Computed properties of Hf2TaNbGe2 (Immm)

The starting structure is a calculated one from the Open Quantum Materials Database.

Method
r2SCAN: meta-GGA DFT (our DFT code), gave the structure
HSE06: hybrid DFT (our DFT code), at the r2SCAN geometry
PBEsol: plane-wave DFT (our DFT code), relaxed for itself
SevenNet-l3i5: machine-learned potential, relaxed for itself

Computing times, on virtual CPUs of a shared AMD EPYC server
Method | k-points | One run
r2SCAN (our DFT code) | 9×9×9 | 84 s on 1 CPU
r2SCAN (VASP) | 9×9×9 | not given
PBEsol (our DFT code) | 9×9×9 | 52 s on 1 CPU
r2SCAN+SOC (our DFT code) | 9×9×9 | 1.9 min on 2 CPUs
HSE06 (our DFT code) | 9×9×9 | 63 s on 12 CPUs
SevenNet-l3i5 | n/a | under 1 s on 1 CPU
PBEsol+DMFT (w2dynamics) | 10×10×10 | not given
One run is the wall time to compute the 6-atom cell from scratch, at fixed geometry with those k-points, plus any analysis of its bands, orbitals and charges, which differs between methods. DMFT's k-points and times are for primitive cells, which can have fewer atoms, and one run covers its bands and all the iterations of its loop.

HSE06 tends to make a metal's bands too wide and its moments too large, so a GGA is often nearer to measurement. The density of states is a broadened average over interpolated bands, and can be 20% or more from the value at the Fermi level itself.

Structure
The crystal is orthorhombic, Immm (No. 71), with a = 3.823 Å, b = 3.880 Å, c = 14.752 Å. Its sites are Ge 4i (0, 0, 0.1360); Nb 2d (0, 1/2, 0); Hf 4i (0, 0, 0.3233); Ta 2b (1/2, 0, 0).

Properties
Formation energy (eV/atom): r2SCAN gives −0.660, PBEsol gives −0.650, SevenNet-l3i5 gives −0.585
Volume per atom (Å³): r2SCAN gives 18.24, PBEsol gives 17.85, SevenNet-l3i5 gives 18.30
Bulk modulus (GPa): PBEsol gives 163, SevenNet-l3i5 gives 149
Density of states at E_F (states/eV per atom): r2SCAN gives 0.42, HSE06 gives 0.34, PBEsol gives 0.47
Shear modulus (GPa): PBEsol gives 67, SevenNet-l3i5 gives 47
Debye temperature from elasticity (K): PBEsol gives 302, SevenNet-l3i5 gives 255
Highest phonon at Γ (cm⁻¹): PBEsol gives 281, SevenNet-l3i5 gives 229

It has no band gap in r2SCAN, and the states at the Fermi level are mainly Hf d, Ta d and Nb d. It has none in HSE06 either. Dynamical mean-field theory (PBEsol+DMFT in w2dynamics; U = 3 eV and J = 0.48 eV on Nb d) describes the paramagnet at 600 K. Such results depend on U and J. The paramagnet is a Fermi liquid. It has a mass enhancement of 1.0 and no large unscreened d moment.

Stability
At 0 K, PBEsol finds no imaginary vibration at the zone centre, though SevenNet-l3i5 finds it unstable, with imaginary vibration in a supercell of 24 atoms (down to 45i cm⁻¹).